Relaxed structures: GeSiC

In GeSiC, every Si atom was replaced by Sn or Pb. Each began in the structure of GeSiC, and the atoms and the lattice relaxed within its symmetry.

GeSiC (P3m1), unstable to distortion according to a learned potential, relaxed in r2SCAN (VASP):
{"group": "P3m1", "cell": {"a": 3.611, "c": 8.568}, "sites": [["C", "1a", 0, 0, 0.3447], ["C", "1c", "2/3", "1/3", 0.398], ["Ge", "1b", "1/3", "2/3", 0.0139], ["Ge", "1c", "2/3", "1/3", 0.6256], ["Si", "1a", 0, 0, 0.1281], ["Si", "1b", "1/3", "2/3", 0.7395]]}

GeSiC (P3m1), unstable to distortion according to a learned potential, relaxed in PBEsol (Quantum ESPRESSO):
{"group": "P3m1", "cell": {"a": 3.566, "c": 8.623}, "sites": [["C", "1a", 0, 0, 0.347], ["C", "1c", "2/3", "1/3", 0.3961], ["Ge", "1b", "1/3", "2/3", 0.0128], ["Ge", "1c", "2/3", "1/3", 0.6218], ["Si", "1a", 0, 0, 0.1317], ["Si", "1b", "1/3", "2/3", 0.7406]]}

GeSiC (P3m1), unstable to distortion according to a learned potential, relaxed in LDA (CP2K):
{"group": "P3m1", "cell": {"a": 3.525, "c": 8.511}, "sites": [["C", "1a", 0, 0, 0.3458], ["C", "1c", "2/3", "1/3", 0.3979], ["Ge", "1b", "1/3", "2/3", 0.0132], ["Ge", "1c", "2/3", "1/3", 0.6232], ["Si", "1a", 0, 0, 0.13], ["Si", "1b", "1/3", "2/3", 0.7399]]}

GeSnC (P3m1), unstable to distortion according to a learned potential, relaxed in r2SCAN (VASP):
{"group": "P3m1", "cell": {"a": 3.937, "c": 9.375}, "sites": [["C", "1a", 0, 0, 0.3664], ["C", "1c", "2/3", "1/3", 0.3986], ["Ge", "1b", "1/3", "2/3", 0.0096], ["Ge", "1c", "2/3", "1/3", 0.6038], ["Sn", "1a", 0, 0, 0.1378], ["Sn", "1b", "1/3", "2/3", 0.7337]]}

GeSnC (P3m1), unstable to distortion according to a learned potential, relaxed in PBEsol (Quantum ESPRESSO):
{"group": "P3m1", "cell": {"a": 3.852, "c": 9.477}, "sites": [["C", "1a", 0, 0, 0.3699], ["C", "1c", "2/3", "1/3", 0.3949], ["Ge", "1b", "1/3", "2/3", 0.0081], ["Ge", "1c", "2/3", "1/3", 0.5976], ["Sn", "1a", 0, 0, 0.1441], ["Sn", "1b", "1/3", "2/3", 0.7354]]}

GeSnC (P3m1), unstable to distortion according to a learned potential, relaxed in LDA (CP2K):
{"group": "P3m1", "cell": {"a": 3.813, "c": 9.274}, "sites": [["C", "1a", 0, 0, 0.364], ["C", "1c", "2/3", "1/3", 0.4002], ["Ge", "1b", "1/3", "2/3", 0.0092], ["Ge", "1c", "2/3", "1/3", 0.604], ["Sn", "1a", 0, 0, 0.1381], ["Sn", "1b", "1/3", "2/3", 0.7345]]}
